Relaxed structures: PtTe2

Films of PtTe2 with (11-20) faces were cut to different thicknesses. Each has the bulk's composition, and bare surfaces. The in-plane lattice was held at the bulk's, and all atoms relaxed.

The (11-20) surface of PtTe2 (P-3m1), 4.1 Å film, relaxed in PBEsol (GPAW):
6
Lattice="5.1214 0 0 0 6.9928 0 0 0 15.0251" pbc="T T F"
Te 3.566 1.521 6.597
Te 1.555 5.472 6.597
Pt 0 3.496 7.011
Pt 0 0 8.014
Te 1.555 1.976 8.428
Te 3.566 5.017 8.428

The (11-20) surface of PtTe2 (P-3m1), 6.1 Å film, relaxed in PBEsol (GPAW):
9
Lattice="5.1214 0 0 0 6.9928 0 0 0 17.0503" pbc="T T F"
Te 3.811 1.276 6.585
Te 1.311 5.717 6.585
Pt 0 3.496 6.76
Pt 0 0 8.525
Te 1.532 2.219 8.525
Te 3.589 4.773 8.525
Pt 0 3.496 10.29
Te 3.811 1.276 10.465
Te 1.311 5.717 10.465

The (11-20) surface of PtTe2 (P-3m1), 8.1 Å film, relaxed in PBEsol (GPAW):
12
Lattice="5.1214 0 0 0 6.9928 0 0 0 19.0754" pbc="T T F"
Te 3.961 1.204 6.513
Te 1.161 5.789 6.513
Pt 0 3.496 6.769
Pt 0 0 8.601
Te 1.425 2.239 8.567
Te 3.697 4.754 8.567
Te 3.697 1.257 10.509
Pt 0 3.496 10.474
Te 1.425 5.736 10.509
Pt 0 0 12.307
Te 1.161 2.293 12.563
Te 3.961 4.7 12.563

The (11-20) surface of PtTe2 (P-3m1), 10.1 Å film, relaxed in PBEsol (GPAW):
15
Lattice="5.1214 0 0 0 6.9928 0 0 0 21.1006" pbc="T T F"
Te 3.872 1.252 6.579
Te 1.249 5.741 6.579
Pt 0 3.496 6.83
Pt 0 0 8.566
Te 1.45 2.232 8.554
Te 3.672 4.761 8.554
Te 3.794 1.228 10.55
Pt 0 3.496 10.55
Te 1.328 5.764 10.55
Pt 0 0 12.534
Te 1.45 2.232 12.546
Te 3.672 4.761 12.546
Pt 0 3.496 14.271
Te 3.872 1.252 14.521
Te 1.249 5.741 14.521
